Crystal record: PdTiNi2Ge2 (P-6m2)

This crystal was built from PdCoNi2Ge2 (P-6m2; itself made from Ni2Ge by substitution) by replacing Co by Ti.

Method
r2SCAN: meta-GGA DFT (our DFT code), gave the structure
HSE06: hybrid DFT (our DFT code), relaxed for itself
PBEsol: plane-wave DFT (VASP), relaxed for itself
RPA@r2SCAN: random-phase approximation (VASP), at the r2SCAN geometry

Computing times, on virtual CPUs of a shared AMD EPYC server
Method | k-points | One run
r2SCAN (our DFT code) | 10×10×7 | 56 s on 1 CPU
r2SCAN (VASP) | 10×10×7 | not given
PBEsol (VASP) | 10×10×7 | not given
MS-B86bl (VASP) | 10×10×7 | not given
r2SCAN (our DFT code, second run) | 10×10×7 | 33 s on 1 CPU
HSE06 (our DFT code) | 8×8×6 | 62 s on 4 CPUs
RPA@r2SCAN (VASP) | n/a | not given
One run is the wall time to compute the 6-atom cell from scratch, at fixed geometry with those k-points, plus any analysis of its bands, orbitals and charges, which differs between methods. The RPA's time for a cell covers about twenty starts of its program, on the primitive cell and several k-meshes, which count as one run.

A machine-learned potential finds that this structure, once disturbed, distorts and gains at least 186 meV per atom. The properties listed below are for a state with no moment on Ni. The RPA's numerical error is about 5 meV per atom in a crystal with a clear gap and 15 in one without, or at times three times that, so it doesn't resolve smaller differences. Its formation energies count from magnetic elements whose own energies can be 0.1 to 0.2 eV per atom off. HSE06 tends to make a metal's bands too wide and its moments too large, so a GGA is often nearer to measurement. The density of states is a broadened average over interpolated bands, and can be 20% or more from the value at the Fermi level itself.

Structure
The crystal is hexagonal (P-6m2). Its primitive cell in extended XYZ format, in Å:
6
Lattice="4.2911 0 0 -2.1456 3.7162 0 0 0 5.181" pbc="T T T"
Ti 0 2.477 2.59
Ni 0 0 3.84
Ni 0 0 1.341
Ge 2.146 1.239 2.59
Ge 0 2.477 0
Pd 2.146 1.239 0

Properties
Property | r2SCAN | HSE06 | PBEsol | RPA@r2SCAN
Formation energy (eV/atom) | −0.194 | −0.284 | −0.283 | −0.217
Volume per atom (Å³) | 13.77 | 13.72 | 13.54 | n/a
Density of states at E_F (states/eV per atom) | 0.69 | 0.44 | 0.75 | n/a

It has no band gap in r2SCAN, and the states at the Fermi level are mainly Ni d and Ti d. It has none in HSE06 either.

Stability
At 0 K, the machine-learned potential PET-OMat-S finds it unstable against strain.